Relaxed structures: In2PAs

In In2PAs, one P atom in 9 (site 2 of 3) was replaced by S, Ge or Se. All runs used one cell of 36 atoms, in which the atoms and the lattice relaxed.

Ge substituting for P (site 2 of 3) in In2PAs (P3m1), 1 in 9, relaxed in PBEsol (GPAW):
{"group": "P31m", "cell": {"a": 7.299, "c": 20.88}, "sites": [["As", "1a", 0, 0, 0.21], ["As", "1a", 0, 0, 0.545], ["As", "2b", "1/3", "2/3", 0.2121], ["As", "2b", "1/3", "2/3", 0.5424], ["As", "3c", 0, 0.3348, 0.041], ["Ge", "1a", 0, 0, 0.8721], ["In", "1a", 0, 0, 0.3363], ["In", "1a", 0, 0, 0.672], ["In", "1a", 0, 0, 0.9951], ["In", "2b", "1/3", "2/3", 0.3382], ["In", "2b", "1/3", "2/3", 0.6685], ["In", "2b", "1/3", "2/3", 0.9936], ["In", "3c", 0, 0.3314, 0.4987], ["In", "3c", 0, 0.3356, 0.1664], ["In", "3c", 0, 0.3366, 0.8313], ["P", "2b", "1/3", "2/3", 0.8716], ["P", "3c", 0, 0.3322, 0.3765], ["P", "3c", 0, 0.3366, 0.7084]]}

Se substituting for P (site 2 of 3) in In2PAs (P3m1), 1 in 9, relaxed in PBEsol (GPAW):
{"group": "P31m", "cell": {"a": 7.351, "c": 20.777}, "sites": [["As", "1a", 0, 0, 0.4567], ["As", "1a", 0, 0, 0.7898], ["As", "2b", "1/3", "2/3", 0.4581], ["As", "2b", "1/3", "2/3", 0.7888], ["As", "3c", 0, 0.3365, 0.9596], ["In", "1a", 0, 0, 0.3299], ["In", "1a", 0, 0, 0.6623], ["In", "1a", 0, 0, 0.9973], ["In", "2b", "1/3", "2/3", 0.0036], ["In", "2b", "1/3", "2/3", 0.3318], ["In", "2b", "1/3", "2/3", 0.6615], ["In", "3c", 0, 0.3323, 0.5015], ["In", "3c", 0, 0.3342, 0.832], ["In", "3c", 0, 0.3534, 0.1711], ["P", "2b", "1/3", "2/3", 0.1269], ["P", "3c", 0, 0.3328, 0.6244], ["P", "3c", 0, 0.3345, 0.2927], ["Se", "1a", 0, 0, 0.1288]]}
